Tetragonal AuCuBi2O2S2 from first principles

AuCuBi2O2S2 was built from AgCuBi2O2S2 (P-4m2) by replacing Ag by Au.

How was it computed?
r2SCAN+D3(BJ): meta-GGA DFT (VASP), gave the structure
G0W0@r2SCAN: many-body GW (VASP), at the r2SCAN+D3(BJ) geometry

Computing times, on virtual CPUs of a shared Intel Xeon server
Method | k-points | One run
r2SCAN+D3(BJ) (VASP) | 7×7×3 | 5.3 min on 1 CPU
revTPSS (VASP) | 7×7×3 | 5 min on 1 CPU
v2-sregTM (VASP) | 7×7×3 | 4.3 min on 1 CPU
N12-SX (VASP) | 4×4×2 | 2.9 min on 16 CPUs
HSE06+D3(BJ) (VASP) | 4×4×2 | 4.6 min on 16 CPUs
G0W0@r2SCAN (VASP) | 5×5×2 | 31 min on 16 CPUs
evGW0@r2SCAN (VASP) | 4×4×2 | 27 min on 16 CPUs
G0W0+BSE (VASP) | 8×8×3 | 26 min on 16 CPUs
One run is the wall time to compute the 8-atom cell from scratch, at fixed geometry with those k-points, plus any analysis of its bands, orbitals and charges, which differs between methods. Semilocal runs correct the energies, forces and stresses of HSE06+D3(BJ) (VASP) for a coarse k-mesh, and a single run's time leaves them out. The time of a method with +BSE in its name includes its semilocal bands and screening, but not the run whose gap it borrows.

A machine-learned potential finds that this structure, once disturbed, distorts and gains at least 85 meV per atom. The G0W0@r2SCAN gap is rough, as its basis and k-mesh aren't fully converged. Spin-orbit coupling is left out of the properties listed below, though the crystal holds Bi. The formation energy's elemental references include the S8 molecule. Optical values are for the mean permittivity over polarisations, from direct transitions, broadened by 0.1 eV or more, and lack excitons, local fields and phonons. They have a k-mesh of their own (18×18×8), which can leave them a few per cent off. For G0W0@r2SCAN they come from the transitions of r2SCAN+D3(BJ), all moved by the difference between the direct gaps, which can jump by a few tenths of an eV where that gap changes its k-point or its bands. The onset of absorption is not the band gap. In tests on known crystals, it was typically 23% too low in PBEsol and 8% too low in r2SCAN.

Where are the atoms?
The crystal is tetragonal (P-4m2). Its primitive cell in JSON:
{"lattice_angstrom": [[3.8598, 0.0, 0.0], [0.0, 3.8598, 0.0], [0.0, 0.0, 8.9671]], "species": ["O", "O", "S", "S", "Cu", "Au", "Bi", "Bi"], "fractional": [[0.5, 0.5, 0.5], [0.0, 0.0, 0.5], [0.0, 0.5, 0.8112], [0.5, 0.0, 0.1888], [0.5, 0.5, 0.0], [0.0, 0.0, 0.0], [0.0, 0.5, 0.3577], [0.5, 0.0, 0.6423]]}

What does the calculation predict?
Method | Band gap (eV) | Formation energy (eV/atom) | Volume per atom (Å³) | Onset of strong absorption (10 per μm), in eV
r2SCAN+D3(BJ) | 0.58 | −0.700 | 16.70 | 1.63
G0W0@r2SCAN | 0.79 | n/a | n/a | 1.81

In r2SCAN+D3(BJ) the gap is indirect. The self-consistent evGW0@r2SCAN in the program VASP gives a band gap of 0.87 eV. All-electron LDA in the program FLEUR disagrees on the band gap, giving 0.15 eV. Local-orbital PBEsol+D3(BJ) in the program GPAW disagrees on the band gap, giving 0.16 eV.

What is known of its stability?
At 0 K, rev-vdW-DF2 in the program VASP finds it unstable, with imaginary vibration at the zone centre (down to 123i cm⁻¹).